Relaxed structures: Li2TaO3

In Li2TaO3, every Ta atom was replaced by Nb, Ru or Rh. Each began in the structure of Li2TaO3, and the atoms and the lattice relaxed within its symmetry.

Li2TaO3 (Immm), relaxed in PBEsol (VASP):
{"group": "Immm", "cell": {"a": 2.859, "b": 4.005, "c": 9.505}, "sites": [["Li", "4i", 0, 0, 0.3116], ["O", "2d", 0, 0.5, 0], ["O", "4j", 0, 0.5, 0.339], ["Ta", "2a", 0, 0, 0]]}

Li2NbO3 (Immm), unstable to distortion according to a learned potential, relaxed in PBEsol (VASP):
{"group": "Immm", "cell": {"a": 2.874, "b": 4.005, "c": 9.432}, "sites": [["Li", "4i", 0, 0, 0.3128], ["Nb", "2a", 0, 0, 0], ["O", "2d", 0, 0.5, 0], ["O", "4j", 0, 0.5, 0.3396]]}

Li2RuO3 (Immm), spin-polarized, relaxed in PBEsol (VASP) (doubtful):
{"group": "Immm", "cell": {"a": 2.899, "b": 3.841, "c": 9.204}, "sites": [["Li", "4i", 0, 0, 0.3171], ["O", "2d", 0, 0.5, 0], ["O", "4j", 0, 0.5, 0.3447], ["Ru", "2a", 0, 0, 0]]}

Li2RhO3 (Immm), relaxed in r2SCAN (VASP):
{"group": "Immm", "cell": {"a": 3.009, "b": 3.902, "c": 8.88}, "sites": [["Li", "4i", 0, 0, 0.3246], ["O", "2d", 0, 0.5, 0], ["O", "4j", 0, 0.5, 0.3476], ["Rh", "2a", 0, 0, 0]]}

Li2RhO3 (Immm), relaxed in PBEsol (VASP):
{"group": "Immm", "cell": {"a": 3.014, "b": 3.886, "c": 8.863}, "sites": [["Li", "4i", 0, 0, 0.3251], ["O", "2d", 0, 0.5, 0], ["O", "4j", 0, 0.5, 0.3491], ["Rh", "2a", 0, 0, 0]]}

Li2RhO3 (Immm), held on the lattice of Li2TaO3, relaxed in r2SCAN (VASP):
{"group": "Immm", "cell": {"a": 2.865, "b": 4.007, "c": 9.519}, "sites": [["Li", "4i", 0, 0, 0.3279], ["O", "2d", 0, 0.5, 0], ["O", "4j", 0, 0.5, 0.3503], ["Rh", "2a", 0, 0, 0]]}

Li2RhO3 (Immm), held on the lattice of Li2TaO3, relaxed in PBEsol (VASP):
{"group": "Immm", "cell": {"a": 2.859, "b": 4.005, "c": 9.503}, "sites": [["Li", "4i", 0, 0, 0.3312], ["O", "2d", 0, 0.5, 0], ["O", "4j", 0, 0.5, 0.3514], ["Rh", "2a", 0, 0, 0]]}
